Relaxed structures: KTlTeCl6

In KTlTeCl6 at 3 GPa, every Cl atom was replaced by H, F or I. Each began in the structure of KTlTeCl6, and the atoms and the lattice relaxed at 3 GPa within its symmetry.

KTlTeH6 (P42/mmc), at 3 GPa, relaxed in LDA (VASP):
{"group": "P4_2/mmc", "cell": {"a": 5.515, "c": 7.758}, "sites": [["H", "4i", 0, 0.5, 0.2557], ["H", "8q", 0.2588, 0.2639, 0.5], ["K", "2e", 0, 0, 0.25], ["Te", "2c", 0, 0.5, 0], ["Tl", "2f", 0.5, 0.5, 0.25]]}

KTlTeF6 (P42/mmc), at 3 GPa, relaxed in LDA (VASP):
{"group": "P4_2/mmc", "cell": {"a": 5.773, "c": 8.053}, "sites": [["F", "4i", 0, 0.5, 0.255], ["F", "8q", 0.2397, 0.2433, 0.5], ["K", "2e", 0, 0, 0.25], ["Te", "2c", 0, 0.5, 0], ["Tl", "2f", 0.5, 0.5, 0.25]]}

KTlTeI6 (P42/mmc), at 3 GPa, relaxed in LDA (VASP):
{"group": "P4_2/mmc", "cell": {"a": 7.639, "c": 10.686}, "sites": [["I", "4i", 0, 0.5, 0.2652], ["I", "8q", 0.2397, 0.265, 0.5], ["K", "2e", 0, 0, 0.25], ["Te", "2c", 0, 0.5, 0], ["Tl", "2f", 0.5, 0.5, 0.25]]}
